Relaxed structures: HgInAlO4

In HgInAlO4, a fraction x of the Hg atoms was replaced by Cd. Every composition used one cell of 14 atoms with 2 of these sites, and the atoms and the lattice relaxed.

HgInAlO4 (Cm), relaxed in PBE (VASP):
{"group": "Cm", "cell": {"a": 5.799, "b": 3.348, "c": 9.531, "beta": 101.71}, "sites": [["Al", "2a", 0.2829, 0.5, 0.3487], ["Hg", "2a", 0.2256, 0, 0.6763], ["In", "2a", 0.011, 0, 0.0331], ["O", "2a", 0.1133, 0, 0.34], ["O", "2a", 0.2141, 0.5, 0.1425], ["O", "2a", 0.3041, 0, 0.9127], ["O", "2a", 0.349, 0.5, 0.5467]]}
